Relaxed structures: CdZn3Se4

In CdZn3Se4, one Se atom in 16 (next to 2 Cd and 2 Zn) was replaced by Br, Sb or Te. All runs used one cell of 32 atoms, in which the atoms and the lattice relaxed.

CdZn3Se4 (Amm2), relaxed in r2SCAN:
{"group": "Amm2", "cell": {"a": 4.077, "b": 8.187, "c": 11.597}, "sites": [["Cd", "2a", 0, 0, 0.001], ["Se", "2b", 0.5, 0, 0.3733], ["Se", "2b", 0.5, 0, 0.8618], ["Se", "4d", 0, 0.2383, 0.6295], ["Zn", "2a", 0, 0, 0.4981], ["Zn", "4e", 0.5, 0.2489, 0.2488]]}

CdZn3Se4 (Amm2), relaxed in PBEsol:
{"group": "Amm2", "cell": {"a": 4.052, "b": 8.135, "c": 11.516}, "sites": [["Cd", "2a", 0, 0, 0.001], ["Se", "2b", 0.5, 0, 0.3734], ["Se", "2b", 0.5, 0, 0.862], ["Se", "4d", 0, 0.2384, 0.6294], ["Zn", "2a", 0, 0, 0.498], ["Zn", "4e", 0.5, 0.2484, 0.2488]]}

Br substituting for Se (next to 2 Cd and 2 Zn) in CdZn3Se4 (Amm2), 1 in 16, relaxed in r2SCAN:
{"group": "Imm2", "cell": {"a": 8.261, "b": 16.395, "c": 11.67}, "sites": [["Br", "2b", 0, 0.5, 0.8616], ["Cd", "4d", 0, 0.1262, 0.9998], ["Cd", "4d", 0, 0.3664, 0.0122], ["Se", "2a", 0, 0, 0.3756], ["Se", "2a", 0, 0, 0.8631], ["Se", "2b", 0, 0.5, 0.3729], ["Se", "4d", 0, 0.2507, 0.3732], ["Se", "4d", 0, 0.2516, 0.8602], ["Se", "8e", 0.2352, 0.1243, 0.6305], ["Se", "8e", 0.2376, 0.3742, 0.6288], ["Zn", "4c", 0.2255, 0, 0.2369], ["Zn", "4c", 0.2488, 0.5, 0.251], ["Zn", "4d", 0, 0.1271, 0.4972], ["Zn", "4d", 0, 0.3759, 0.4966], ["Zn", "8e", 0.2468, 0.2503, 0.2496]]}

Br substituting for Se (next to 2 Cd and 2 Zn) in CdZn3Se4 (Amm2), 1 in 16, relaxed in PBEsol:
{"group": "Imm2", "cell": {"a": 8.204, "b": 16.292, "c": 11.588}, "sites": [["Br", "2b", 0, 0.5, 0.8613], ["Cd", "4d", 0, 0.126, 0.0002], ["Cd", "4d", 0, 0.3664, 0.0117], ["Se", "2a", 0, 0, 0.376], ["Se", "2a", 0, 0, 0.8633], ["Se", "2b", 0, 0.5, 0.3731], ["Se", "4d", 0, 0.2508, 0.3734], ["Se", "4d", 0, 0.2512, 0.8603], ["Se", "8e", 0.2352, 0.1242, 0.6304], ["Se", "8e", 0.2376, 0.3741, 0.6287], ["Zn", "4c", 0.2266, 0, 0.2377], ["Zn", "4c", 0.2483, 0.5, 0.2511], ["Zn", "4d", 0, 0.1271, 0.4969], ["Zn", "4d", 0, 0.3759, 0.4965], ["Zn", "8e", 0.2462, 0.2504, 0.2495]]}

Sb substituting for Se (next to 2 Cd and 2 Zn) in CdZn3Se4 (Amm2), 1 in 16, spin-polarized, relaxed in r2SCAN:
{"group": "Imm2", "cell": {"a": 8.277, "b": 16.147, "c": 11.727}, "sites": [["Cd", "4d", 0, 0.132, 0.993], ["Cd", "4d", 0, 0.3799, 0.0228], ["Sb", "2b", 0, 0.5, 0.8553], ["Se", "2a", 0, 0, 0.371], ["Se", "2a", 0, 0, 0.8651], ["Se", "2b", 0, 0.5, 0.3713], ["Se", "4d", 0, 0.2486, 0.3711], ["Se", "4d", 0, 0.2627, 0.8626], ["Se", "8e", 0.2301, 0.1264, 0.6354], ["Se", "8e", 0.2424, 0.374, 0.6211], ["Zn", "4c", 0.2387, 0, 0.2416], ["Zn", "4c", 0.2475, 0, 0.7527], ["Zn", "4d", 0, 0.1244, 0.4969], ["Zn", "4d", 0, 0.3745, 0.4964], ["Zn", "8e", 0.2495, 0.2543, 0.75]]}

Sb substituting for Se (next to 2 Cd and 2 Zn) in CdZn3Se4 (Amm2), 1 in 16, spin-polarized, relaxed in PBEsol:
{"group": "Imm2", "cell": {"a": 8.221, "b": 16.028, "c": 11.651}, "sites": [["Cd", "4d", 0, 0.1324, 0.9924], ["Cd", "4d", 0, 0.381, 0.0224], ["Sb", "2b", 0, 0.5, 0.8545], ["Se", "2a", 0, 0, 0.3715], ["Se", "2a", 0, 0, 0.8652], ["Se", "2b", 0, 0.5, 0.3714], ["Se", "4d", 0, 0.2488, 0.3714], ["Se", "4d", 0, 0.2635, 0.8625], ["Se", "8e", 0.2303, 0.1266, 0.6354], ["Se", "8e", 0.243, 0.3741, 0.621], ["Zn", "4c", 0.2375, 0, 0.2417], ["Zn", "4c", 0.248, 0, 0.7527], ["Zn", "4d", 0, 0.1245, 0.4973], ["Zn", "4d", 0, 0.3746, 0.4967], ["Zn", "8e", 0.2498, 0.2456, 0.2503]]}

Te substituting for Se (next to 2 Cd and 2 Zn) in CdZn3Se4 (Amm2), 1 in 16, relaxed in r2SCAN:
{"group": "Imm2", "cell": {"a": 8.237, "b": 16.377, "c": 11.647}, "sites": [["Cd", "4d", 0, 0.1254, 0.9972], ["Cd", "4d", 0, 0.369, 0.0111], ["Se", "2a", 0, 0, 0.373], ["Se", "2a", 0, 0, 0.8609], ["Se", "2b", 0, 0.5, 0.3726], ["Se", "4d", 0, 0.2495, 0.3727], ["Se", "4d", 0, 0.2509, 0.8616], ["Se", "8e", 0.2347, 0.126, 0.6324], ["Se", "8e", 0.2402, 0.3743, 0.6261], ["Te", "2b", 0, 0.5, 0.8651], ["Zn", "4c", 0.2388, 0, 0.2427], ["Zn", "4c", 0.249, 0.5, 0.249], ["Zn", "4d", 0, 0.1253, 0.498], ["Zn", "4d", 0, 0.3749, 0.4972], ["Zn", "8e", 0.2497, 0.2484, 0.2496]]}

Te substituting for Se (next to 2 Cd and 2 Zn) in CdZn3Se4 (Amm2), 1 in 16, relaxed in PBEsol:
{"group": "Imm2", "cell": {"a": 8.183, "b": 16.275, "c": 11.566}, "sites": [["Cd", "4d", 0, 0.1255, 0.997], ["Cd", "4d", 0, 0.3692, 0.0111], ["Se", "2a", 0, 0, 0.3733], ["Se", "2a", 0, 0, 0.861], ["Se", "2b", 0, 0.5, 0.3727], ["Se", "4d", 0, 0.2496, 0.3729], ["Se", "4d", 0, 0.2511, 0.8617], ["Se", "8e", 0.2348, 0.1261, 0.6324], ["Se", "8e", 0.2405, 0.3743, 0.626], ["Te", "2b", 0, 0.5, 0.8649], ["Zn", "4c", 0.2382, 0, 0.2425], ["Zn", "4c", 0.2485, 0.5, 0.249], ["Zn", "4d", 0, 0.1254, 0.4978], ["Zn", "4d", 0, 0.375, 0.4972], ["Zn", "8e", 0.2492, 0.2484, 0.2497]]}
